Relaxed structures: TaMoAs2

In TaMoAs2, one Mo atom in 9 was replaced by Ti or Nb. All runs used one cell of 36 atoms, in which the atoms and the lattice relaxed.

TaMoAs2 (P-3m1), relaxed in HSE06:
{"group": "P-3m1", "cell": {"a": 3.327, "c": 6.853}, "sites": [["As", "2d", "1/3", "2/3", 0.2561], ["Mo", "1b", 0, 0, 0.5], ["Ta", "1a", 0, 0, 0]]}

Ti substituting for Mo in TaMoAs2 (P-3m1), 1 in 9, relaxed in r2SCAN:
{"group": "R-3m", "cell": {"a": 10.099, "c": 20.495}, "sites": [["As", "18h", 0.1103, 0.5552, 0.5861], ["As", "18h", 0.1104, 0.2209, 0.2509], ["As", "18h", 0.1109, 0.5555, 0.2516], ["Mo", "6c", 0, 0, 0.3332], ["Mo", "18f", 0, 0.3378, 0], ["Ta", "3b", 0, 0, 0.5], ["Ta", "6c", 0, 0, 0.1651], ["Ta", "18g", 0, 0.3326, 0.5], ["Ti", "3a", 0, 0, 0]]}

Ti substituting for Mo in TaMoAs2 (P-3m1), 1 in 9, relaxed in PBEsol:
{"group": "R-3m", "cell": {"a": 9.958, "c": 20.593}, "sites": [["As", "18h", 0.1105, 0.2209, 0.2512], ["As", "18h", 0.1107, 0.5554, 0.2517], ["As", "18h", 0.1111, 0.5555, 0.5862], ["Mo", "6c", 0, 0, 0.3334], ["Mo", "18f", 0, 0.3372, 0], ["Ta", "3b", 0, 0, 0.5], ["Ta", "6c", 0, 0, 0.1653], ["Ta", "18g", 0, 0.3332, 0.5], ["Ti", "3a", 0, 0, 0]]}

Ti substituting for Mo in TaMoAs2 (P-3m1), 1 in 9, relaxed in HSE06:
{"group": "R-3m", "cell": {"a": 9.997, "c": 20.543}, "sites": [["As", "18h", 0.1105, 0.221, 0.2513], ["As", "18h", 0.1106, 0.5553, 0.5864], ["As", "18h", 0.1109, 0.5555, 0.252], ["Mo", "6c", 0, 0, 0.3332], ["Mo", "18f", 0, 0.3373, 0], ["Ta", "3b", 0, 0, 0.5], ["Ta", "6c", 0, 0, 0.1653], ["Ta", "18g", 0, 0.3323, 0.5], ["Ti", "3a", 0, 0, 0]]}

Nb substituting for Mo in TaMoAs2 (P-3m1), 1 in 9, relaxed in r2SCAN:
{"group": "R-3m", "cell": {"a": 10.096, "c": 20.551}, "sites": [["As", "18h", 0.109, 0.5545, 0.5843], ["As", "18h", 0.111, 0.222, 0.5853], ["As", "18h", 0.1111, 0.5555, 0.9182], ["Mo", "6c", 0, 0, 0.3331], ["Mo", "18f", 0, 0.3337, 0], ["Nb", "3a", 0, 0, 0], ["Ta", "3b", 0, 0, 0.5], ["Ta", "6c", 0, 0, 0.1665], ["Ta", "18g", 0, 0.3314, 0.5]]}

Nb substituting for Mo in TaMoAs2 (P-3m1), 1 in 9, relaxed in PBEsol:
{"group": "R-3m", "cell": {"a": 9.962, "c": 20.633}, "sites": [["As", "18h", 0.1091, 0.5545, 0.5846], ["As", "18h", 0.111, 0.2221, 0.5854], ["As", "18h", 0.111, 0.2221, 0.2517], ["Mo", "6c", 0, 0, 0.3332], ["Mo", "18f", 0, 0.3341, 0], ["Nb", "3a", 0, 0, 0], ["Ta", "3b", 0, 0, 0.5], ["Ta", "6c", 0, 0, 0.1664], ["Ta", "18g", 0, 0.3319, 0.5]]}

Nb substituting for Mo in TaMoAs2 (P-3m1), 1 in 9, relaxed in HSE06:
{"group": "R-3m", "cell": {"a": 9.998, "c": 20.59}, "sites": [["As", "18h", 0.1088, 0.5544, 0.5848], ["As", "18h", 0.111, 0.222, 0.5857], ["As", "18h", 0.1111, 0.2222, 0.2518], ["Mo", "6c", 0, 0, 0.3331], ["Mo", "18f", 0, 0.3341, 0], ["Nb", "3a", 0, 0, 0], ["Ta", "3b", 0, 0, 0.5], ["Ta", "6c", 0, 0, 0.1664], ["Ta", "18g", 0, 0.3315, 0.5]]}
